Monoclinic Ta2Re4W from first principles

Ta2Re4W was derived from Ta2W5 (C2/m; itself made from W by substitution) by replacing 80% of the W by Re in an ordered pattern.

Method
Our DFT code relaxed the cell in r2SCAN, with our DFT code's soft PAW datasets, plane waves to 500 eV, Gaussian smearing of 0.1 eV. That geometry also served for the hybrid HISS+SOC (our DFT code). A copy was also relaxed with the hybrid HSE06 (our DFT code) and PBEsol (our DFT code).

Computing times, on virtual CPUs of a shared AMD EPYC server
Method | k-points | One run
r2SCAN (our DFT code) | 9×9×7 | 1.7 min on 1 CPU
r2SCAN (VASP) | 9×9×7 | not given
PBEsol (our DFT code) | 9×9×7 | 56 s on 1 CPU
r2SCAN+SOC (our DFT code) | 9×9×7 | 1.9 min on 2 CPUs
HISS+SOC (our DFT code) | 7×7×6 | 4.9 min on 16 CPUs
HSE06 (our DFT code) | 7×7×6 | 56 s on 4 CPUs
One run is the wall time to compute the 7-atom cell from scratch, at fixed geometry with those k-points, plus any analysis of its bands, orbitals and charges, which differs between methods.

HSE06 tends to make a metal's bands too wide and its moments too large, so a GGA is often nearer to measurement. HISS+SOC tends to make a metal's bands too wide and its moments too large, so a GGA is often nearer to measurement. HISS is a doubly range-separated hybrid on PBE, with exact exchange only at middle range. The density of states is a broadened average over interpolated bands, and can be 20% or more from the value at the Fermi level itself.

Structure
data_Ta2Re4W
_symmetry_space_group_name_H-M 'C2/m'
_symmetry_Int_Tables_number 12
_cell_length_a 9.514
_cell_length_b 4.435
_cell_length_c 5.249
_cell_angle_alpha 90
_cell_angle_beta 96.01
_cell_angle_gamma 90
loop_
_atom_site_label
_atom_site_fract_x
_atom_site_fract_y
_atom_site_fract_z
Ta1 0.1437 0 0.0756
Re1 0.284 0 0.6454
Re2 0.4265 0 0.2187
W1 0 0 0.5

Stability
At 0 K, the machine-learned potential PET-OMAD-S finds no imaginary vibration in a supercell of 56 atoms. Its r2SCAN energy of mixing from Ta2W5 and Ta2Re5 in the C2/m structure is −36 meV/atom.

Properties
Formation energy (eV/atom): r2SCAN gives −0.137, HSE06 gives −0.185, PBEsol gives −0.075
Volume per atom (Å³): r2SCAN gives 15.73, HSE06 gives 15.63, PBEsol gives 15.52
Density of states within 0.4 eV of E_F (states/eV per atom): r2SCAN gives 0.61, HSE06 gives 0.50, PBEsol gives 0.67, HISS+SOC gives 0.45

It has no band gap in r2SCAN, and the states at the Fermi level are mainly Re d. It has none in HISS+SOC or HSE06 either.